Relaxed structures: CsRb4I5

Films of CsRb4I5 were cut with (001) or (100) faces. Each has the bulk's composition, and bare surfaces. Indices refer to the conventional cell of the ordered crystal (Immm). On the cubic axes of the simpler crystal in which Rb and Cs aren't told apart, (001) is of the type {110} and (100) is of the type {110}. The in-plane lattice was held at the bulk's, and all atoms relaxed.

The (001) surface of CsRb4I5 (Immm), 13.0 Å film, relaxed in HSE06:
10
Lattice="7.5376 0.0006 0 -0.0004 5.3116 0 0 0 23.5584" pbc="T T F"
I 0 2.656 6.507
Rb 3.769 2.656 6.561
Rb 0 0 9.012
I 3.769 0 8.964
I 0 2.656 11.779
Cs 3.769 2.656 11.779
Rb 0 0 14.546
I 3.769 0 14.594
Rb 3.769 2.656 16.998
I 0 2.656 17.052

The (001) surface of CsRb4I5 (Immm), 13.0 Å film, relaxed in PBEsol:
10
Lattice="7.3797 0.0002 0 -0.0006 5.2009 0 0 0 23.5584" pbc="T T F"
I 0 2.6 6.612
Rb 3.69 2.601 6.648
I 3.69 0 9.029
Rb 0 0 9.086
I 0 2.6 11.779
Cs 3.69 2.601 11.779
Rb 0 0 14.473
I 3.69 0 14.529
I 0 2.6 16.947
Rb 3.69 2.601 16.911

The (001) surface of CsRb4I5 (Immm), 13.0 Å film, relaxed in r2SCAN:
10
Lattice="7.4958 0.0006 0 -0.0004 5.2796 0 0 0 23.5584" pbc="T T F"
I 0 2.64 6.533
Rb 3.748 2.64 6.551
Rb 0 0 9.045
I 3.748 0 8.973
I 0 2.64 11.779
Cs 3.748 2.64 11.779
Rb 0 0 14.513
I 3.748 0 14.585
I 0 2.64 17.026
Rb 3.748 2.64 17.008

The (100) surface of CsRb4I5 (Immm), 7.8 Å film, relaxed in HSE06:
30
Lattice="26.6067 0 0 0 7.5376 0 0 0 18.2008" pbc="T T F"
Cs 13.303 3.768 6.416
I 2.775 0 6.454
I 8.008 -0.001 6.523
I 13.303 -0.001 6.51
I 18.599 -0.001 6.523
I 23.832 0 6.454
Rb 2.693 3.768 6.606
Rb 7.976 3.768 6.632
Rb 18.631 3.768 6.632
Rb 23.914 3.768 6.606
I 0 3.768 9.1
I 5.312 3.768 9.1
I 10.601 3.768 9.1
I 16.006 3.768 9.1
I 21.294 3.768 9.1
Cs 0 7.537 9.1
Rb 5.369 7.537 9.1
Rb 10.657 7.537 9.1
Rb 15.95 7.537 9.1
Rb 21.237 7.537 9.1
Rb 2.693 3.768 11.595
Rb 7.976 3.768 11.569
Rb 18.631 3.768 11.569
Rb 23.914 3.768 11.595
I 2.775 7.537 11.747
I 8.008 7.537 11.678
I 13.303 7.537 11.69
I 18.599 7.537 11.678
I 23.832 7.537 11.747
Cs 13.303 3.768 11.785

The (100) surface of CsRb4I5 (Immm), 7.8 Å film, relaxed in PBEsol:
30
Lattice="26.052 0 0 0 7.3797 0 0 0 18.2008" pbc="T T F"
Cs 13.026 3.69 6.45
I 2.722 0.001 6.507
I 23.33 0.001 6.507
I 7.851 0 6.568
I 13.026 0 6.552
I 18.201 0 6.568
Rb 2.639 3.691 6.643
Rb 23.413 3.691 6.643
Rb 7.821 3.69 6.665
Rb 18.231 3.69 6.665
I 0 3.689 9.1
I 5.211 3.689 9.1
I 10.401 3.689 9.1
I 15.651 3.689 9.1
I 20.841 3.689 9.1
Cs 0 7.379 9.1
Rb 5.266 7.379 9.1
Rb 10.444 7.379 9.1
Rb 15.608 7.379 9.1
Rb 20.786 7.379 9.1
Rb 7.821 3.688 11.535
Rb 18.231 3.688 11.535
Rb 2.639 3.687 11.557
Rb 23.413 3.687 11.557
I 7.851 7.378 11.633
I 13.026 7.378 11.649
I 18.201 7.378 11.633
I 2.722 7.377 11.694
I 23.33 7.377 11.694
Cs 13.026 3.688 11.751

The (100) surface of CsRb4I5 (Immm), 7.8 Å film, relaxed in r2SCAN:
30
Lattice="26.469 0 0 0 7.4958 0 0 0 18.2008" pbc="T T F"
Cs 13.235 3.747 6.392
I 2.771 0 6.462
I 7.971 0 6.531
I 13.235 -0.001 6.526
I 18.498 0 6.531
I 23.698 0 6.462
Rb 2.681 3.748 6.597
Rb 7.938 3.747 6.621
Rb 18.531 3.747 6.621
Rb 23.788 3.748 6.597
I 0 3.747 9.1
I 5.288 3.747 9.1
I 10.552 3.747 9.1
I 15.917 3.747 9.1
I 21.181 3.747 9.1
Cs 0 7.495 9.1
Rb 5.348 7.495 9.1
Rb 10.604 7.495 9.1
Rb 15.865 7.495 9.1
Rb 21.121 7.495 9.1
Rb 2.681 3.747 11.604
Rb 7.938 3.747 11.579
Rb 18.531 3.747 11.579
Rb 23.788 3.747 11.604
I 2.771 7.495 11.739
I 7.971 7.495 11.67
I 13.235 7.495 11.675
I 18.498 7.495 11.67
I 23.698 7.495 11.739
Cs 13.235 3.747 11.809
